Relaxed structures: Pt3In2

In Pt3In2, one Pt atom in 24 was replaced by Ni or Pd. All runs used one cell of 40 atoms, in which the atoms and the lattice relaxed.

Ni substituting for Pt in Pt3In2 (P63/mmc), 1 in 24, relaxed in r2SCAN:
40
Lattice="5.6073 0 0 -2.8036 4.8434 -0.0008 0 -0.0043 27.5817" pbc="T T T"
Ni 0 1.563 1.17
In 2.804 1.596 1.189
Pt -1.411 4.018 1.243
Pt 1.411 4.018 1.243
In 0 0.04 3.389
In 0 3.173 3.391
Pt 0 1.595 5.615
Pt -1.41 4.032 5.596
Pt 1.41 4.032 5.596
In 2.804 1.607 5.724
In 0 3.233 7.991
Pt 1.393 0.804 8.116
Pt 4.215 0.804 8.116
Pt 2.804 3.239 8.116
In 0 0.001 10.323
In 2.804 1.614 10.323
Pt 1.393 0.804 12.528
Pt 4.214 0.804 12.528
Pt 2.804 3.24 12.53
In 0 3.231 12.651
In 2.804 1.615 14.92
Pt 0 1.607 15.042
Pt -1.41 4.042 15.042
Pt 1.41 4.042 15.042
In 0 0.001 17.248
In 0 3.233 17.249
Pt 0 1.607 19.456
Pt -1.41 4.044 19.454
Pt 1.41 4.044 19.454
In 2.804 1.617 19.577
In 0 3.232 21.845
Pt 1.393 0.804 21.97
Pt 4.215 0.804 21.97
Pt 2.804 3.241 21.966
In 0 0.009 24.176
In 2.804 1.612 24.173
Pt 1.389 0.812 26.404
Pt 4.218 0.812 26.404
Pt 2.804 3.241 26.365
In 0 3.224 26.483

Ni substituting for Pt in Pt3In2 (P63/mmc), 1 in 24, relaxed in PBEsol:
40
Lattice="5.5773 0 0 -2.7886 4.8199 -0.0008 0 -0.0047 27.361" pbc="T T T"
Ni 0 1.563 1.146
In 2.789 1.588 1.218
Pt -1.402 3.998 1.217
Pt 1.402 3.998 1.217
In 0 0.04 3.364
In 0 3.159 3.366
Pt 0 1.59 5.591
In 2.789 1.599 5.637
Pt -1.401 4.012 5.575
Pt 1.401 4.012 5.575
Pt 1.387 0.8 8.029
Pt 4.19 0.8 8.029
In 0 3.217 7.969
Pt 2.789 3.22 8.028
In 0 0.001 10.24
In 2.789 1.606 10.24
Pt 1.387 0.801 12.45
Pt 4.19 0.801 12.45
In 0 3.215 12.509
Pt 2.789 3.222 12.451
In 2.789 1.607 14.84
Pt 0 1.6 14.899
Pt -1.401 4.021 14.899
Pt 1.401 4.021 14.899
In 0 0.001 17.11
In 0 3.216 17.11
Pt 0 1.601 19.321
Pt -1.401 4.023 19.32
Pt 1.401 4.023 19.32
In 2.789 1.609 19.379
In 0 3.215 21.709
Pt 1.387 0.801 21.77
Pt 4.19 0.801 21.77
Pt 2.789 3.222 21.768
In 0 0.009 23.981
In 2.789 1.603 23.978
Pt 1.383 0.809 26.212
Pt 4.194 0.809 26.212
In 0 3.208 26.234
Pt 2.789 3.223 26.173

Pd substituting for Pt in Pt3In2 (P63/mmc), 1 in 24, relaxed in r2SCAN:
40
Lattice="5.6138 0 0 -2.8069 4.8589 0.0003 0 0.0017 27.6404" pbc="T T T"
In 2.807 1.606 1.139
Pd 0 1.603 1.237
Pt -1.414 4.044 1.252
Pt 1.414 4.044 1.252
In 0 3.246 3.445
In 2.807 4.853 3.443
Pt 0 1.609 5.641
Pt -1.412 4.055 5.654
Pt 1.412 4.055 5.654
In 2.807 1.621 5.771
In 0 3.24 8.039
Pt 1.394 0.808 8.157
Pt 4.219 0.808 8.157
Pt 2.807 3.252 8.16
In 0 0.003 10.362
In 2.807 1.622 10.362
Pt 1.395 0.807 12.565
Pt 4.219 0.807 12.565
Pt 2.807 3.251 12.565
In 0 3.242 12.686
In 2.807 1.621 14.953
Pt 0 1.611 15.073
Pt -1.412 4.055 15.074
Pt 1.412 4.055 15.074
In 0 0.002 17.277
In 0 3.242 17.278
Pt 0 1.612 19.482
Pt -1.412 4.057 19.481
Pt 1.412 4.057 19.481
In 2.807 1.622 19.601
In 0 3.243 21.867
Pt 1.395 0.809 21.991
Pt 4.219 0.809 21.991
Pt 2.807 3.253 21.987
In 2.807 1.628 24.192
In -2.807 4.86 24.192
Pt 1.395 0.805 26.396
Pt 4.219 0.805 26.396
Pt 2.807 3.252 26.404
In 0 3.238 26.516

Pd substituting for Pt in Pt3In2 (P63/mmc), 1 in 24, relaxed in PBEsol:
40
Lattice="5.5838 0 0 -2.7919 4.8339 0.0006 0 0.0036 27.4221" pbc="T T T"
Pd 0 1.6 1.211
In 2.792 1.601 1.171
Pt -1.405 4.026 1.222
Pt 1.405 4.026 1.222
In 0 3.229 3.417
In 2.792 4.831 3.417
Pt 0 1.604 5.619
Pt -1.402 4.034 5.631
Pt 1.402 4.034 5.631
In 2.792 1.614 5.684
In 0 3.225 8.015
Pt 1.389 0.806 8.07
Pt 4.195 0.806 8.07
Pt 2.792 3.234 8.073
In 0 0.005 10.28
In 2.792 1.615 10.28
Pt 1.389 0.805 12.487
Pt 4.195 0.805 12.487
In 0 3.226 12.546
Pt 2.792 3.234 12.488
Pt 0 1.606 14.932
In 2.792 1.614 14.874
Pt -1.403 4.035 14.933
Pt 1.403 4.035 14.933
In 0 0.003 17.14
In 0 3.226 17.141
Pt -1.403 4.035 19.349
Pt 1.403 4.035 19.349
Pt 0 1.606 19.35
In 2.792 1.614 19.407
In 0 3.227 21.735
Pt 1.389 0.806 21.795
Pt 4.194 0.806 21.795
Pt 2.792 3.235 21.792
In 2.792 1.619 24.001
In 2.792 4.836 24.001
Pt 1.39 0.801 26.208
Pt 4.194 0.801 26.208
Pt 2.792 3.233 26.216
In 0 3.218 26.272
